Relaxed structures: Ba2SrMn2O8

Biaxial strain was applied to Ba2SrMn2O8 in the (0001) plane. Positive strain is tensile. Indices refer to the conventional cell of the ordered crystal (R-3m). The atoms and the rest of the lattice relaxed, so that the only stress is the imposed one.

Ba2SrMn2O8 (R-3m), spin-polarized, relaxed in HSE12:
{"group": "R-3m", "cell": {"a": 5.673, "c": 21.009}, "sites": [["Ba", "6c", 0, 0, 0.2057], ["Mn", "6c", 0, 0, 0.4039], ["O", "6c", 0, 0, 0.3257], ["O", "18h", 0.0107, 0.5053, 0.2363], ["Sr", "3a", 0, 0, 0]]}

Ba2SrMn2O8 (R-3m), -1.5% biaxial strain in the (0001) plane, spin-polarized, relaxed in HSE06:
{"group": "R-3m", "cell": {"a": 5.601, "c": 21.286}, "sites": [["Ba", "6c", 0, 0, 0.2065], ["Mn", "6c", 0, 0, 0.4033], ["O", "6c", 0, 0, 0.3258], ["O", "18h", 0.0076, 0.5038, 0.2364], ["Sr", "3a", 0, 0, 0]]}

Ba2SrMn2O8 (R-3m), -1.5% biaxial strain in the (0001) plane, spin-polarized, relaxed in PBEsol:
{"group": "R-3m", "cell": {"a": 5.533, "c": 21.191}, "sites": [["Ba", "6c", 0, 0, 0.206], ["Mn", "6c", 0, 0, 0.4033], ["O", "6c", 0, 0, 0.3249], ["O", "18h", 0.0023, 0.5012, 0.2357], ["Sr", "3a", 0, 0, 0]]}

Ba2SrMn2O8 (R-3m), -1.5% biaxial strain in the (0001) plane, spin-polarized, relaxed in r2SCAN:
{"group": "R-3m", "cell": {"a": 5.582, "c": 21.355}, "sites": [["Ba", "6c", 0, 0, 0.206], ["Mn", "6c", 0, 0, 0.4033], ["O", "6c", 0, 0, 0.3254], ["O", "18h", 0.005, 0.5025, 0.2361], ["Sr", "3a", 0, 0, 0]]}

Ba2SrMn2O8 (R-3m), -1.5% biaxial strain in the (0001) plane, spin-polarized, relaxed in r2SCAN+rVV10:
{"group": "R-3m", "cell": {"a": 5.546, "c": 21.286}, "sites": [["Ba", "6c", 0, 0, 0.2056], ["Mn", "6c", 0, 0, 0.4032], ["O", "6c", 0, 0, 0.3251], ["O", "18h", 0.0037, 0.5018, 0.236], ["Sr", "3a", 0, 0, 0]]}

Ba2SrMn2O8 (R-3m), -1.5% biaxial strain in the (0001) plane, spin-polarized, relaxed in HSE12:
{"group": "R-3m", "cell": {"a": 5.588, "c": 21.236}, "sites": [["Ba", "6c", 0, 0, 0.2062], ["Mn", "6c", 0, 0, 0.4033], ["O", "6c", 0, 0, 0.3259], ["O", "18h", 0.0079, 0.504, 0.2364], ["Sr", "3a", 0, 0, 0]]}

Ba2SrMn2O8 (R-3m), -0.75% biaxial strain in the (0001) plane, spin-polarized, relaxed in HSE06:
{"group": "R-3m", "cell": {"a": 5.643, "c": 21.168}, "sites": [["Ba", "6c", 0, 0, 0.2062], ["Mn", "6c", 0, 0, 0.4037], ["O", "6c", 0, 0, 0.3258], ["O", "18h", 0.009, 0.5045, 0.2363], ["Sr", "3a", 0, 0, 0]]}

Ba2SrMn2O8 (R-3m), -0.75% biaxial strain in the (0001) plane, spin-polarized, relaxed in PBEsol:
{"group": "R-3m", "cell": {"a": 5.575, "c": 21.071}, "sites": [["Ba", "6c", 0, 0, 0.2057], ["Mn", "6c", 0, 0, 0.4037], ["O", "6c", 0, 0, 0.3249], ["O", "18h", 0.0036, 0.5018, 0.2356], ["Sr", "3a", 0, 0, 0]]}

Ba2SrMn2O8 (R-3m), -0.75% biaxial strain in the (0001) plane, spin-polarized, relaxed in r2SCAN:
{"group": "R-3m", "cell": {"a": 5.625, "c": 21.238}, "sites": [["Ba", "6c", 0, 0, 0.2058], ["Mn", "6c", 0, 0, 0.4036], ["O", "6c", 0, 0, 0.3254], ["O", "18h", 0.0064, 0.5032, 0.236], ["Sr", "3a", 0, 0, 0]]}

Ba2SrMn2O8 (R-3m), -0.75% biaxial strain in the (0001) plane, spin-polarized, relaxed in r2SCAN+rVV10:
{"group": "R-3m", "cell": {"a": 5.588, "c": 21.17}, "sites": [["Ba", "6c", 0, 0, 0.2055], ["Mn", "6c", 0, 0, 0.4036], ["O", "6c", 0, 0, 0.3251], ["O", "18h", 0.005, 0.5025, 0.2358], ["Sr", "3a", 0, 0, 0]]}

Ba2SrMn2O8 (R-3m), -0.75% biaxial strain in the (0001) plane, spin-polarized, relaxed in HSE12:
{"group": "R-3m", "cell": {"a": 5.631, "c": 21.121}, "sites": [["Ba", "6c", 0, 0, 0.206], ["Mn", "6c", 0, 0, 0.4036], ["O", "6c", 0, 0, 0.3258], ["O", "18h", 0.0093, 0.5047, 0.2363], ["Sr", "3a", 0, 0, 0]]}

Ba2SrMn2O8 (R-3m), +0.75% biaxial strain in the (0001) plane, spin-polarized, relaxed in HSE06:
{"group": "R-3m", "cell": {"a": 5.729, "c": 20.947}, "sites": [["Ba", "6c", 0, 0, 0.2057], ["Mn", "6c", 0, 0, 0.4042], ["O", "6c", 0, 0, 0.3256], ["O", "18h", 0.0118, 0.5059, 0.2362], ["Sr", "3a", 0, 0, 0]]}

Ba2SrMn2O8 (R-3m), +0.75% biaxial strain in the (0001) plane, spin-polarized, relaxed in PBEsol:
{"group": "R-3m", "cell": {"a": 5.66, "c": 20.843}, "sites": [["Ba", "6c", 0, 0, 0.2052], ["Mn", "6c", 0, 0, 0.4045], ["O", "6c", 0, 0, 0.3248], ["O", "18h", 0.0063, 0.5032, 0.2354], ["Sr", "3a", 0, 0, 0]]}

Ba2SrMn2O8 (R-3m), +0.75% biaxial strain in the (0001) plane, spin-polarized, relaxed in r2SCAN:
{"group": "R-3m", "cell": {"a": 5.71, "c": 21.015}, "sites": [["Ba", "6c", 0, 0, 0.2053], ["Mn", "6c", 0, 0, 0.4043], ["O", "6c", 0, 0, 0.3253], ["O", "18h", 0.0091, 0.5046, 0.2359], ["Sr", "3a", 0, 0, 0]]}

Ba2SrMn2O8 (R-3m), +0.75% biaxial strain in the (0001) plane, spin-polarized, relaxed in r2SCAN+rVV10:
{"group": "R-3m", "cell": {"a": 5.673, "c": 20.948}, "sites": [["Ba", "6c", 0, 0, 0.205], ["Mn", "6c", 0, 0, 0.4043], ["O", "6c", 0, 0, 0.3251], ["O", "18h", 0.0077, 0.5038, 0.2357], ["Sr", "3a", 0, 0, 0]]}

Ba2SrMn2O8 (R-3m), +0.75% biaxial strain in the (0001) plane, spin-polarized, relaxed in HSE12:
{"group": "R-3m", "cell": {"a": 5.716, "c": 20.901}, "sites": [["Ba", "6c", 0, 0, 0.2055], ["Mn", "6c", 0, 0, 0.4042], ["O", "6c", 0, 0, 0.3256], ["O", "18h", 0.0121, 0.5061, 0.2362], ["Sr", "3a", 0, 0, 0]]}

Ba2SrMn2O8 (R-3m), +1.5% biaxial strain in the (0001) plane, spin-polarized, relaxed in HSE06:
{"group": "R-3m", "cell": {"a": 5.771, "c": 20.841}, "sites": [["Ba", "6c", 0, 0, 0.2054], ["Mn", "6c", 0, 0, 0.4045], ["O", "6c", 0, 0, 0.3255], ["O", "18h", 0.0132, 0.5066, 0.2362], ["Sr", "3a", 0, 0, 0]]}

Ba2SrMn2O8 (R-3m), +1.5% biaxial strain in the (0001) plane, spin-polarized, relaxed in PBEsol:
{"group": "R-3m", "cell": {"a": 5.702, "c": 20.733}, "sites": [["Ba", "6c", 0, 0, 0.2049], ["Mn", "6c", 0, 0, 0.4048], ["O", "6c", 0, 0, 0.3247], ["O", "18h", 0.0077, 0.5038, 0.2354], ["Sr", "3a", 0, 0, 0]]}

Ba2SrMn2O8 (R-3m), +1.5% biaxial strain in the (0001) plane, spin-polarized, relaxed in r2SCAN:
{"group": "R-3m", "cell": {"a": 5.752, "c": 20.908}, "sites": [["Ba", "6c", 0, 0, 0.205], ["Mn", "6c", 0, 0, 0.4046], ["O", "6c", 0, 0, 0.3252], ["O", "18h", 0.0105, 0.5053, 0.2359], ["Sr", "3a", 0, 0, 0]]}

Ba2SrMn2O8 (R-3m), +1.5% biaxial strain in the (0001) plane, spin-polarized, relaxed in r2SCAN+rVV10:
{"group": "R-3m", "cell": {"a": 5.715, "c": 20.842}, "sites": [["Ba", "6c", 0, 0, 0.2048], ["Mn", "6c", 0, 0, 0.4046], ["O", "6c", 0, 0, 0.325], ["O", "18h", 0.0091, 0.5045, 0.2357], ["Sr", "3a", 0, 0, 0]]}

Ba2SrMn2O8 (R-3m), +1.5% biaxial strain in the (0001) plane, spin-polarized, relaxed in HSE12:
{"group": "R-3m", "cell": {"a": 5.758, "c": 20.796}, "sites": [["Ba", "6c", 0, 0, 0.2051], ["Mn", "6c", 0, 0, 0.4044], ["O", "6c", 0, 0, 0.3255], ["O", "18h", 0.0135, 0.5068, 0.2362], ["Sr", "3a", 0, 0, 0]]}

Ba2SrMn2O8 (R-3m), +1.5% biaxial strain in the (0001) plane, other dimensions held, spin-polarized, relaxed in HSE06:
{"group": "R-3m", "cell": {"a": 5.771, "c": 21.058}, "sites": [["Ba", "6c", 0, 0, 0.2062], ["Mn", "6c", 0, 0, 0.4042], ["O", "6c", 0, 0, 0.3259], ["O", "18h", 0.0134, 0.5067, 0.2365], ["Sr", "3a", 0, 0, 0]]}

Ba2SrMn2O8 (R-3m), +1.5% biaxial strain in the (0001) plane, other dimensions held, spin-polarized, relaxed in PBEsol:
{"group": "R-3m", "cell": {"a": 5.702, "c": 20.956}, "sites": [["Ba", "6c", 0, 0, 0.2056], ["Mn", "6c", 0, 0, 0.4045], ["O", "6c", 0, 0, 0.3252], ["O", "18h", 0.0079, 0.504, 0.2356], ["Sr", "3a", 0, 0, 0]]}

Ba2SrMn2O8 (R-3m), +1.5% biaxial strain in the (0001) plane, other dimensions held, spin-polarized, relaxed in r2SCAN:
{"group": "R-3m", "cell": {"a": 5.752, "c": 21.125}, "sites": [["Ba", "6c", 0, 0, 0.2058], ["Mn", "6c", 0, 0, 0.4043], ["O", "6c", 0, 0, 0.3256], ["O", "18h", 0.0107, 0.5054, 0.2361], ["Sr", "3a", 0, 0, 0]]}

Ba2SrMn2O8 (R-3m), +1.5% biaxial strain in the (0001) plane, other dimensions held, spin-polarized, relaxed in r2SCAN+rVV10:
{"group": "R-3m", "cell": {"a": 5.715, "c": 21.057}, "sites": [["Ba", "6c", 0, 0, 0.2054], ["Mn", "6c", 0, 0, 0.4043], ["O", "6c", 0, 0, 0.3254], ["O", "18h", 0.0092, 0.5046, 0.2359], ["Sr", "3a", 0, 0, 0]]}

Ba2SrMn2O8 (R-3m), +1.5% biaxial strain in the (0001) plane, other dimensions held, spin-polarized, relaxed in HSE12:
{"group": "R-3m", "cell": {"a": 5.758, "c": 21.007}, "sites": [["Ba", "6c", 0, 0, 0.206], ["Mn", "6c", 0, 0, 0.4042], ["O", "6c", 0, 0, 0.3259], ["O", "18h", 0.0137, 0.5069, 0.2365], ["Sr", "3a", 0, 0, 0]]}
